Relaxed structures: In4PAs3

One point defect at a time was put into In4PAs3: As-on-P antisite; As vacancy (site 2 of 2). The perfect cell has 32 atoms. Its lattice was held, and the atoms relaxed.

A neutral As-on-P antisite in In4PAs3 (I-42m), 32-atom cell, relaxed in PBE (VASP):
{"group": "I-4m2", "cell": {"a": 8.67, "c": 24.522}, "sites": [["As", "2a", 0, 0, 0], ["As", "4e", 0, 0, 0.2488], ["As", "4f", 0, 0.5, 0.0001], ["As", "16j", 0.2484, 0.2487, 0.3744], ["In", "8i", 0, 0.2437, 0.4387], ["In", "8i", 0, 0.2497, 0.9368], ["In", "8i", 0, 0.2543, 0.6895], ["In", "8i", 0, 0.2567, 0.1883], ["P", "2b", 0, 0, 0.5], ["P", "2c", 0, 0.5, 0.25], ["P", "2d", 0, 0.5, 0.75]]}

A neutral As vacancy (site 2 of 2) in In4PAs3 (I-42m), 32-atom cell, relaxed in PBE (VASP):
{"group": "C2", "cell": {"a": 12.262, "b": 12.262, "c": 13.708, "beta": 116.57}, "sites": [["As", "2a", 0, 0.2553, 0], ["As", "2b", 0, 0.498, 0.5], ["As", "2b", 0, 0.9991, 0.5], ["As", "4c", 0.1228, 0.5014, 0.2456], ["As", "4c", 0.1247, 0.7455, 0.7474], ["As", "4c", 0.1261, 0.0002, 0.2496], ["As", "4c", 0.1467, 0.2412, 0.7622], ["In", "4c", 0.0557, 0.1291, 0.3711], ["In", "4c", 0.0682, 0.3742, 0.8701], ["In", "4c", 0.0727, 0.6251, 0.3802], ["In", "4c", 0.0811, 0.8961, 0.8628], ["In", "4c", 0.1415, 0.6335, 0.0922], ["In", "4c", 0.1846, 0.1235, 0.1185], ["In", "4c", 0.1886, 0.3679, 0.6241], ["In", "4c", 0.192, 0.874, 0.6238], ["P", "4c", 0.2416, 0.5043, 0.9964], ["P", "4c", 0.2444, 0.249, 0.4957]]}
